Relaxed structures: SrSe

Superlattices of SrSe and SrS were built with (001) interfaces. Each has n planes of Se and then n of S, and n was varied. Each stands free: its atoms and lattice relaxed, so the two kinds of layer share one in-plane lattice. The two pure crystals are given unstrained, in the same structure.

Sr2SeS (P4/mmm), 1 + 1 superlattice, relaxed in PBE (VASP):
{"group": "P4/mmm", "cell": {"a": 4.374, "c": 6.186}, "sites": [["S", "1c", 0.5, 0.5, 0], ["Se", "1b", 0, 0, 0.5], ["Sr", "1a", 0, 0, 0], ["Sr", "1d", 0.5, 0.5, 0.5]]}

Sr2SeS (P4/nmm), 2 + 2 superlattice, relaxed in PBE (VASP):
{"group": "P4/nmm", "origin": 2, "cell": {"a": 4.376, "c": 12.356}, "sites": [["S", "2c", 0.25, 0.25, 0.8772], ["Se", "2c", 0.25, 0.25, 0.3733], ["Sr", "2c", 0.25, 0.25, 0.1202], ["Sr", "2c", 0.25, 0.25, 0.6304]]}

Sr2SeS (P4/mmm), 3 + 3 superlattice, relaxed in PBE (VASP):
{"group": "P4/mmm", "cell": {"a": 4.376, "c": 18.537}, "sites": [["S", "1a", 0, 0, 0], ["S", "2h", 0.5, 0.5, 0.1629], ["Se", "1d", 0.5, 0.5, 0.5], ["Se", "2g", 0, 0, 0.3298], ["Sr", "1b", 0, 0, 0.5], ["Sr", "1c", 0.5, 0.5, 0], ["Sr", "2g", 0, 0, 0.1615], ["Sr", "2h", 0.5, 0.5, 0.3279]]}

Sr2SeS (P4/nmm), 4 + 4 superlattice, relaxed in PBE (VASP):
{"group": "P4/nmm", "origin": 2, "cell": {"a": 4.376, "c": 24.714}, "sites": [["S", "2c", 0.25, 0.25, 0.0607], ["S", "2c", 0.25, 0.25, 0.8169], ["Se", "2c", 0.25, 0.25, 0.3083], ["Se", "2c", 0.25, 0.25, 0.5644], ["Sr", "2c", 0.25, 0.25, 0.182], ["Sr", "2c", 0.25, 0.25, 0.4362], ["Sr", "2c", 0.25, 0.25, 0.6933], ["Sr", "2c", 0.25, 0.25, 0.9389]]}
